Relaxed structures: In6P5As

Biaxial strain was applied to In6P5As in the (001) plane. Positive strain is tensile. Indices refer to the conventional cell of the ordered crystal (Pm). On the cubic axes of the simpler crystal in which P and As aren't told apart, (001) is of the type {111}. The atoms and the rest of the lattice relaxed, so that the only stress is the imposed one.

In6P5As (Pm), +1% biaxial strain in the (001) plane, relaxed in PBEsol (VASP):
{"group": "Pm", "cell": {"a": 7.312, "b": 4.225, "c": 10.176, "beta": 90.04}, "sites": [["As", "1b", 0.5006, 0.5, 0.7498], ["In", "1a", 0.327, 0, 0.6632], ["In", "1a", 0.6675, 0, 0.3362], ["In", "1a", 0.9998, 0, 0.0006], ["In", "1b", 0.1658, 0.5, 0.3323], ["In", "1b", 0.4999, 0.5, 0.0074], ["In", "1b", 0.8398, 0.5, 0.6656], ["P", "1a", 0.3321, 0, 0.4126], ["P", "1a", 0.6681, 0, 0.0855], ["P", "1a", 0.9996, 0, 0.7494], ["P", "1b", 0.165, 0.5, 0.0819], ["P", "1b", 0.8347, 0.5, 0.4155]]}

In6P5As (Pm), +2% biaxial strain in the (001) plane, relaxed in PBEsol (VASP):
{"group": "Pm", "cell": {"a": 7.384, "b": 4.267, "c": 10.116, "beta": 90.04}, "sites": [["As", "1b", 0.5006, 0.5, 0.7486], ["In", "1a", 0.3268, 0, 0.6642], ["In", "1a", 0.6675, 0, 0.3371], ["In", "1a", 0.9998, 0, 0.0016], ["In", "1b", 0.1659, 0.5, 0.3331], ["In", "1b", 0.5, 0.5, 0.008], ["In", "1b", 0.8399, 0.5, 0.6664], ["P", "1a", 0.3321, 0, 0.4119], ["P", "1a", 0.668, 0, 0.0846], ["P", "1a", 0.9995, 0, 0.7487], ["P", "1b", 0.1652, 0.5, 0.0811], ["P", "1b", 0.8347, 0.5, 0.4146]]}

In6P5As (Pm), +3% biaxial strain in the (001) plane, relaxed in PBEsol (VASP):
{"group": "Pm", "cell": {"a": 7.456, "b": 4.309, "c": 10.058, "beta": 90.04}, "sites": [["As", "1b", 0.5005, 0.5, 0.7475], ["In", "1a", 0.3265, 0, 0.6651], ["In", "1a", 0.6674, 0, 0.3379], ["In", "1a", 0.9999, 0, 0.0026], ["In", "1b", 0.1659, 0.5, 0.334], ["In", "1b", 0.5001, 0.5, 0.0087], ["In", "1b", 0.8399, 0.5, 0.6673], ["P", "1a", 0.3321, 0, 0.4112], ["P", "1a", 0.668, 0, 0.0838], ["P", "1a", 0.9995, 0, 0.7479], ["P", "1b", 0.1655, 0.5, 0.0803], ["P", "1b", 0.8347, 0.5, 0.4138]]}

In6P5As (Pm), +3% biaxial strain in the (001) plane, other dimensions held, relaxed in PBEsol (VASP):
{"group": "Pm", "cell": {"a": 7.456, "b": 4.309, "c": 10.237, "beta": 90.04}, "sites": [["As", "1b", 0.5004, 0.5, 0.7488], ["In", "1a", 0, 0, 0.0013], ["In", "1a", 0.3268, 0, 0.6641], ["In", "1a", 0.6674, 0, 0.3366], ["In", "1b", 0.1658, 0.5, 0.3331], ["In", "1b", 0.5, 0.5, 0.0078], ["In", "1b", 0.8397, 0.5, 0.6662], ["P", "1a", 0.3321, 0, 0.4123], ["P", "1a", 0.6681, 0, 0.0847], ["P", "1a", 0.9996, 0, 0.7487], ["P", "1b", 0.1654, 0.5, 0.0815], ["P", "1b", 0.8346, 0.5, 0.4149]]}
